VSO3F (P21/c)

The starting structure is that of FeSeO3F (P21/c), with Fe replaced by V, and Se replaced by S.

VASP relaxed the atoms and the lattice in PBE+U, with PBE PAW potentials (O, F, S, V_pv), a 520 eV cutoff, Gaussian smearing of 0.05 eV, U = 3.25 eV on V d and 5×4×2 k-points along the computed cell's own vectors. r2SCAN was run once at that geometry, with no U, from the same starting spins. The spins are collinear and spin–orbit coupling is left out, so no moment has an orbital part. An atom's moment is the part within a sphere round it, so the atoms' moments needn't add up to the cell's. In a test, such moments on V to Ni lay typically 0.2 to 0.4 μB from measured ordered moments. In a test, a search of spin orders like the one below ended with antiparallel spins for three in four known antiferromagnets, and with parallel ones for seven in eight ferromagnets.

Computing times, on virtual CPUs of a shared Intel Xeon server
Method | k-points | Work | Runs | Total CPU time
PBE+U (VASP) | 5×4×2 | 1 cell of 24 atoms, relaxed | 5 | 6.1 h
r2SCAN (VASP) | 5×4×2 | 1 cell of 24 atoms, fixed geometry | 1 | 2 h
A total includes any relaxation, mostly from another method's geometry, and further runs for band edges, spin states, other properties or references, whose cells and meshes can differ.

The PBE+U formation energy is against the pure elements, each relaxed by the same method but with no U on V. It includes the fitted corrections of Wang et al. (2021) that the Materials Project uses: −0.687 eV for each O, −0.462 eV for each F and −1.700 eV for each V. In a test on known compounds, such values lay typically 0.05 eV per atom from measured enthalpies, and over 0.18 in one case of ten. It doesn't show whether the crystal is stable against other compounds.

The crystal is monoclinic, P21/c (No. 14), with a = 5.022 Å, b = 5.366 Å, c = 12.120 Å, β = 104.5°. These and the sites are of the conventional cell, and the computed one has 24 atoms.

Element | Site | Position | Spin moment in PBE+U (μB) | Spin moment in r2SCAN (μB)
O | 4e | 0.0063, 0.6225, 0.3518 | −0.01 | −0.01
O | 4e | 0.3867, 0.9546, 0.0810 | −0.02 | −0.02
O | 4e | 0.6207, 0.4329, 0.2192 | 0.00 | 0.00
F | 4e | 0.2683, 0.4435, 0.0014 | 0.00 | 0.00
S | 4e | 0.1848, 0.8933, 0.1635 | 0.01 | 0.02
V | 4e | 0.6259, 0.2555, 0.0711 | 1.91 | 1.88

Property | Method and value
Net spin moment of the 24-atom cell | PBE+U gives 8.00 μB, r2SCAN gives 8.00 μB
Formation energy | PBE+U gives −2.216 eV/atom
Volume | PBE+U gives 13.17 Å³ per atom

In PBE+U the state given has parallel spins, and a gap at the computed k-points. Its spins started with sizes of 3 μB on V. The crystal was first relaxed from a start with parallel spins, and two other patterns of signs were then tried at that geometry. The first state is the one given. The nearest other had antiparallel spins that cancel, and lay 1 meV per atom of V above it. So small a difference leaves the true order open. The relaxation kept the symmetry of the atoms and their starting spins. Any distortions of under 0.02 Å were then averaged out.